Relaxed structures: InGaO3

Biaxial strain was applied to InGaO3 in the (001) plane. Positive strain is tensile. Indices refer to the conventional cell of the ordered crystal (C2/m). The atoms and the rest of the lattice relaxed, so that the only stress is the imposed one.

InGaO3 (C2/m), -3% biaxial strain in the (001) plane, relaxed in PBEsol (VASP):
{"group": "C2/m", "cell": {"a": 12.61, "b": 3.136, "c": 6.166, "beta": 101.89}, "sites": [["Ga", "4i", 0.0985, 0, 0.8047], ["In", "4i", 0.1522, 0.5, 0.315], ["O", "4i", 0.0191, 0.5, 0.7566], ["O", "4i", 0.1682, 0, 0.0955], ["O", "4i", 0.1698, 0, 0.5683]]}

InGaO3 (C2/m), -1.5% biaxial strain in the (001) plane, relaxed in PBEsol (VASP):
{"group": "C2/m", "cell": {"a": 12.805, "b": 3.184, "c": 6.087, "beta": 101.72}, "sites": [["Ga", "4i", 0.0934, 0, 0.798], ["In", "4i", 0.1533, 0.5, 0.3129], ["O", "4i", 0.017, 0.5, 0.7506], ["O", "4i", 0.1632, 0, 0.0914], ["O", "4i", 0.1707, 0, 0.5685]]}

InGaO3 (C2/m), +1.5% biaxial strain in the (001) plane, relaxed in PBEsol (VASP):
{"group": "C2/m", "cell": {"a": 13.195, "b": 3.281, "c": 5.966, "beta": 102.07}, "sites": [["Ga", "4i", 0.0882, 0, 0.7902], ["In", "4i", 0.1529, 0.5, 0.3124], ["O", "4i", 0.0161, 0.5, 0.7457], ["O", "4i", 0.1567, 0, 0.0908], ["O", "4i", 0.1717, 0, 0.5702]]}

InGaO3 (C2/m), +3% biaxial strain in the (001) plane, relaxed in PBEsol (VASP):
{"group": "C2/m", "cell": {"a": 13.39, "b": 3.33, "c": 5.92, "beta": 102.44}, "sites": [["Ga", "4i", 0.087, 0, 0.7884], ["In", "4i", 0.1518, 0.5, 0.3138], ["O", "4i", 0.0166, 0.5, 0.7449], ["O", "4i", 0.1537, 0, 0.0932], ["O", "4i", 0.172, 0, 0.572]]}

InGaO3 (C2/m), +3% biaxial strain in the (001) plane, other dimensions held, relaxed in PBEsol (VASP):
{"group": "C2/m", "cell": {"a": 13.39, "b": 3.33, "c": 6.028, "beta": 102.14}, "sites": [["Ga", "4i", 0.0885, 0, 0.7923], ["In", "4i", 0.151, 0.5, 0.3163], ["O", "4i", 0.018, 0.5, 0.745], ["O", "4i", 0.1518, 0, 0.0954], ["O", "4i", 0.1723, 0, 0.5734]]}
